Relaxed structures: ScPb2NbO6

Biaxial strain was applied to ScPb2NbO6 in the (100) plane. Positive strain is tensile. Indices refer to the conventional cell of the ordered crystal (Amm2). The atoms and the rest of the lattice relaxed, so that the only stress is the imposed one.

ScPb2NbO6 (Amm2), -2% biaxial strain in the (100) plane, relaxed in PBE (VASP):
{"group": "Amm2", "cell": {"a": 8.223, "b": 5.772, "c": 5.903}, "sites": [["Nb", "2b", 0.5, 0, 0.5239], ["O", "4c", 0.2636, 0, 0.4597], ["O", "4d", 0, 0.2335, 0.2208], ["O", "4e", 0.5, 0.2499, 0.7246], ["Pb", "4c", 0.2237, 0, 0.0534], ["Sc", "2a", 0, 0, 0.5012]]}

ScPb2NbO6 (Amm2), -1% biaxial strain in the (100) plane, relaxed in PBE (VASP):
{"group": "Amm2", "cell": {"a": 8.165, "b": 5.83, "c": 5.963}, "sites": [["Nb", "2b", 0.5, 0, 0.5269], ["O", "4c", 0.2636, 0, 0.4575], ["O", "4d", 0, 0.2332, 0.2187], ["O", "4e", 0.5, 0.2479, 0.7241], ["Pb", "4c", 0.2241, 0, 0.0565], ["Sc", "2a", 0, 0, 0.5015]]}

ScPb2NbO6 (Amm2), +1% biaxial strain in the (100) plane, relaxed in PBE (VASP):
{"group": "Amm2", "cell": {"a": 8.055, "b": 5.948, "c": 6.084}, "sites": [["Nb", "2a", 0, 0, 0.4675], ["O", "4c", 0.2364, 0, 0.5465], ["O", "4d", 0, 0.2439, 0.2772], ["O", "4e", 0.5, 0.2327, 0.7855], ["Pb", "4c", 0.275, 0, 0.9375], ["Sc", "2b", 0.5, 0, 0.4968]]}

ScPb2NbO6 (Amm2), +2% biaxial strain in the (100) plane, relaxed in PBE (VASP):
{"group": "Amm2", "cell": {"a": 8.002, "b": 6.007, "c": 6.144}, "sites": [["Nb", "2a", 0, 0, 0.465], ["O", "4c", 0.2364, 0, 0.5484], ["O", "4d", 0, 0.2417, 0.2778], ["O", "4e", 0.5, 0.2326, 0.7878], ["Pb", "4c", 0.2745, 0, 0.9346], ["Sc", "2b", 0.5, 0, 0.4955]]}

ScPb2NbO6 (Amm2), +2% biaxial strain in the (100) plane, other dimensions held, relaxed in PBE (VASP):
{"group": "Amm2", "cell": {"a": 8.11, "b": 6.007, "c": 6.144}, "sites": [["Nb", "2a", 0, 0, 0.467], ["O", "4c", 0.2359, 0, 0.5473], ["O", "4d", 0, 0.2415, 0.2799], ["O", "4e", 0.5, 0.2322, 0.788], ["Pb", "4c", 0.2755, 0, 0.9324], ["Sc", "2b", 0.5, 0, 0.4956]]}
